Relaxed structures: Al2PSb

A uniaxial stress strained Al2PSb along [001]. Positive strain is tensile. Indices refer to the conventional cell of the ordered crystal (P-4m2). The atoms and the rest of the lattice relaxed, so that the only stress is the imposed one.

Al2PSb (P-4m2), relaxed in LDA (VASP):
{"group": "P-4m2", "cell": {"a": 4.084, "c": 5.792}, "sites": [["Al", "2g", 0, 0.5, 0.2216], ["P", "1a", 0, 0, 0], ["Sb", "1c", 0.5, 0.5, 0.5]]}

Al2PSb (P-4m2), relaxed in LAK (VASP):
{"group": "P-4m2", "cell": {"a": 4.147, "c": 5.9}, "sites": [["Al", "2g", 0, 0.5, 0.2212], ["P", "1a", 0, 0, 0], ["Sb", "1c", 0.5, 0.5, 0.5]]}

Al2PSb (P-4m2), -0.75% uniaxial strain along [001], relaxed in PBEsol (Quantum ESPRESSO):
{"group": "P-4m2", "cell": {"a": 4.111, "c": 5.771}, "sites": [["Al", "2g", 0, 0.5, 0.2216], ["P", "1a", 0, 0, 0], ["Sb", "1c", 0.5, 0.5, 0.5]]}

Al2PSb (P-4m2), -0.75% uniaxial strain along [001], relaxed in LDA (VASP):
{"group": "P-4m2", "cell": {"a": 4.094, "c": 5.748}, "sites": [["Al", "2g", 0, 0.5, 0.2213], ["P", "1a", 0, 0, 0], ["Sb", "1c", 0.5, 0.5, 0.5]]}

Al2PSb (P-4m2), -0.75% uniaxial strain along [001], relaxed in LAK (VASP):
{"group": "P-4m2", "cell": {"a": 4.156, "c": 5.855}, "sites": [["Al", "2g", 0, 0.5, 0.2209], ["P", "1a", 0, 0, 0], ["Sb", "1c", 0.5, 0.5, 0.5]]}

Al2PSb (P-4m2), +0.75% uniaxial strain along [001], relaxed in PBEsol (Quantum ESPRESSO):
{"group": "P-4m2", "cell": {"a": 4.091, "c": 5.858}, "sites": [["Al", "2g", 0, 0.5, 0.2221], ["P", "1a", 0, 0, 0], ["Sb", "1c", 0.5, 0.5, 0.5]]}

Al2PSb (P-4m2), +0.75% uniaxial strain along [001], relaxed in LDA (VASP):
{"group": "P-4m2", "cell": {"a": 4.074, "c": 5.835}, "sites": [["Al", "2g", 0, 0.5, 0.2218], ["P", "1a", 0, 0, 0], ["Sb", "1c", 0.5, 0.5, 0.5]]}

Al2PSb (P-4m2), +0.75% uniaxial strain along [001], relaxed in LAK (VASP):
{"group": "P-4m2", "cell": {"a": 4.137, "c": 5.944}, "sites": [["Al", "2g", 0, 0.5, 0.2214], ["P", "1a", 0, 0, 0], ["Sb", "1c", 0.5, 0.5, 0.5]]}

Al2PSb (P-4m2), +1.5% uniaxial strain along [001], relaxed in PBEsol (Quantum ESPRESSO):
{"group": "P-4m2", "cell": {"a": 4.081, "c": 5.901}, "sites": [["Al", "2g", 0, 0.5, 0.2223], ["P", "1a", 0, 0, 0], ["Sb", "1c", 0.5, 0.5, 0.5]]}

Al2PSb (P-4m2), +1.5% uniaxial strain along [001], relaxed in LDA (VASP):
{"group": "P-4m2", "cell": {"a": 4.064, "c": 5.879}, "sites": [["Al", "2g", 0, 0.5, 0.222], ["P", "1a", 0, 0, 0], ["Sb", "1c", 0.5, 0.5, 0.5]]}

Al2PSb (P-4m2), +1.5% uniaxial strain along [001], relaxed in LAK (VASP):
{"group": "P-4m2", "cell": {"a": 4.128, "c": 5.988}, "sites": [["Al", "2g", 0, 0.5, 0.2216], ["P", "1a", 0, 0, 0], ["Sb", "1c", 0.5, 0.5, 0.5]]}

Al2PSb (P-4m2), +1.5% uniaxial strain along [001], other dimensions held, relaxed in PBEsol (Quantum ESPRESSO):
{"group": "P-4m2", "cell": {"a": 4.101, "c": 5.901}, "sites": [["Al", "2g", 0, 0.5, 0.2224], ["P", "1a", 0, 0, 0], ["Sb", "1c", 0.5, 0.5, 0.5]]}

Al2PSb (P-4m2), +1.5% uniaxial strain along [001], other dimensions held, relaxed in LDA (VASP):
{"group": "P-4m2", "cell": {"a": 4.084, "c": 5.879}, "sites": [["Al", "2g", 0, 0.5, 0.2221], ["P", "1a", 0, 0, 0], ["Sb", "1c", 0.5, 0.5, 0.5]]}

Al2PSb (P-4m2), +1.5% uniaxial strain along [001], other dimensions held, relaxed in LAK (VASP):
{"group": "P-4m2", "cell": {"a": 4.147, "c": 5.988}, "sites": [["Al", "2g", 0, 0.5, 0.2217], ["P", "1a", 0, 0, 0], ["Sb", "1c", 0.5, 0.5, 0.5]]}
